Relaxed structures: Pb3HgSeTe3

Films of Pb3HgSeTe3 with (010) faces were cut to different thicknesses. Each has the bulk's composition, and bare surfaces. Indices refer to the conventional cell of the ordered crystal (Amm2). The in-plane lattice was held at the bulk's, and all atoms relaxed.

The (010) surface of Pb3HgSeTe3 (Amm2), 6.1 Å film, relaxed in PBEsol (VASP):
8
Lattice="9.2636 0 0 0 4.5311 0 0 0 18.8009" pbc="T T F"
Pb 4.83 0 6.715
Te 6.805 2.266 6.735
Te 0.064 0 9.4
Se 4.146 0 9.4
Pb 2.114 2.266 9.4
Hg 7.458 2.266 9.4
Pb 4.83 0 12.086
Te 6.805 2.266 12.066

The (010) surface of Pb3HgSeTe3 (Amm2), 12.1 Å film, relaxed in PBEsol (VASP):
16
Lattice="9.2636 0 0 0 4.5311 0 0 0 24.8618" pbc="T T F"
Te 6.042 2.266 6.333
Pb 4.154 0 6.958
Hg 7.942 2.266 8.298
Te 0.157 0 9
Pb 2.779 2.266 9.61
Se 4.633 0 9.687
Pb 9.155 0 12.129
Te 6.825 2.266 12.324
Te 2.193 2.266 12.538
Pb 4.523 0 12.733
Se 0.001 0 15.174
Pb 7.411 2.266 15.252
Te 4.788 0 15.862
Hg 3.31 2.266 16.564
Pb 8.786 0 17.904
Te 1.41 2.266 18.529

The (010) surface of Pb3HgSeTe3 (Amm2), 18.2 Å film, relaxed in PBEsol (VASP):
24
Lattice="9.2636 0 0 0 4.5311 0 0 0 30.9226" pbc="T T F"
Pb 4.561 0 6.712
Te 6.514 2.266 6.811
Te 0.024 0 9.273
Hg 7.509 2.266 9.413
Se 4.214 0 9.468
Pb 2.348 2.266 9.619
Te 6.788 2.266 12.218
Pb 4.632 0 12.319
Pb 9.215 0 12.443
Te 2.137 2.266 12.7
Te 4.852 0 15.461
Se 9.169 0 15.461
Hg 3.134 2.266 15.461
Pb 7.389 2.266 15.461
Te 2.137 2.266 18.223
Pb 9.215 0 18.479
Pb 4.632 0 18.603
Te 6.788 2.266 18.705
Pb 2.348 2.266 21.304
Se 4.214 0 21.455
Hg 7.509 2.266 21.51
Te 0.024 0 21.65
Te 6.514 2.266 24.111
Pb 4.561 0 24.211
